Relaxed structures: Ca2MgH4P2O10

In Ca2MgH4P2O10, every P atom was replaced by As, Sb or Bi. Each began in the structure of Ca2MgH4P2O10, and the atoms and the lattice relaxed within its symmetry.

Ca2MgH4Sb2O10 (P-1), held on the lattice of Ca2MgH4P2O10, relaxed in PBEsol (VASP):
{"group": "P-1", "cell": {"a": 5.442, "b": 5.704, "c": 6.782, "alpha": 107.75, "beta": 97.08, "gamma": 108.79}, "sites": [["Ca", "2i", 0.3425, 0.7112, 0.2309], ["H", "2i", 0.0794, 0.1493, 0.6877], ["H", "2i", 0.1684, 0.1386, 0.4154], ["Mg", "1a", 0, 0, 0], ["O", "2i", 0.032, 0.6496, 0.8815], ["O", "2i", 0.0801, 0.969, 0.2779], ["O", "2i", 0.3008, 0.3442, 0.6134], ["O", "2i", 0.3202, 0.8679, 0.5693], ["O", "2i", 0.3884, 0.194, 0.006], ["Sb", "2i", 0.3211, 0.6915, 0.7545]]}
